Computed properties of Mn3FeCoGe3 (P6322)

Mn3FeCoGe3 was derived from Mn3Fe2Ge3 (P63/mcm) by replacing 50% of the Fe by Co in an ordered pattern.

We optimised the atoms and lattice with plane-wave PBEsol in VASP, keeping the symmetry. We then ran r2SCAN (VASP) on the result. For comparison we relaxed it with the machine-learned potential MACE-MPA-0.

Computing times, on virtual CPUs of a shared Intel Xeon server
Method | k-points | One run
PBEsol (VASP) | 6×6×7 | not given
r2SCAN (VASP) | 6×6×7 | not given
rMS-RPBEl (VASP) | 6×6×7 | not given
MACE-MPA-0 | n/a | under 1 s on 1 CPU
PBEsol+DMFT (w2dynamics) | 8×6×6 | 10 min on 16 CPUs
One run is the wall time to compute the 16-atom cell from scratch, at fixed geometry with those k-points, plus any analysis of its bands, orbitals and charges, which differs between methods. DMFT's k-points and times are for primitive cells, which can have fewer atoms, and one run covers its bands and all the iterations of its loop.

The formation energy's elemental references include antiferromagnetic fcc Mn. The density of states is a broadened average over interpolated bands, and can be 20% or more from the value at the Fermi level itself. Bulk Mn3FeCoGe3 was computed with parallel spins. At its relaxed geometry under PBEsol, one antiparallel start ends about 50 meV per magnetic atom higher, and no other order was tried.

data_Mn3FeCoGe3
_symmetry_space_group_name_H-M 'P6322'
_symmetry_Int_Tables_number 182
_cell_length_a 6.943
_cell_length_b 6.943
_cell_length_c 4.811
_cell_angle_alpha 90
_cell_angle_beta 90
_cell_angle_gamma 120
loop_
_atom_site_label
_atom_site_fract_x
_atom_site_fract_y
_atom_site_fract_z
Mn1 0 0.2356 0
Co1 0.6667 0.3333 0.25
Fe1 0.3333 0.6667 0.25
Ge1 0 0.6021 0

Property | PBEsol | MACE-MPA-0 | r2SCAN
Formation energy (eV/atom) | −0.124 | −0.137 | n/a
Spin moment per atom (μB) | 1.32 | n/a | 1.60
Volume per atom (Å³) | 12.55 | 13.04 | n/a
Bulk modulus (GPa) | n/a | 107 | n/a
Density of states within 0.4 eV of E_F (states/eV per atom) | 0.91 | n/a | 0.54

It has no band gap in PBEsol, and the states at the Fermi level are mainly Mn d, Fe d and Co d. Dynamical mean-field theory (PBEsol+DMFT in w2dynamics; U = 7.3 eV and J = 0.88 eV on Co d; U = 6.6 eV and J = 0.82 eV on Fe d; U = 6 eV and J = 0.76 eV on Mn d) describes the paramagnet at 600 K. Such results depend on U and J. The paramagnet is a bad metal, in which d electrons of Mn scatter too strongly to form quasiparticles, so it has no mass enhancement. It has unscreened d moments of up to 2.7 μB.

At 0 K, MACE-MPA-0 finds no imaginary vibration in a supercell of 32 atoms. Its PBEsol energy of mixing from Mn3Fe2Ge3 and Mn3Co2Ge3 in the P63/mcm structure is +17 meV/atom.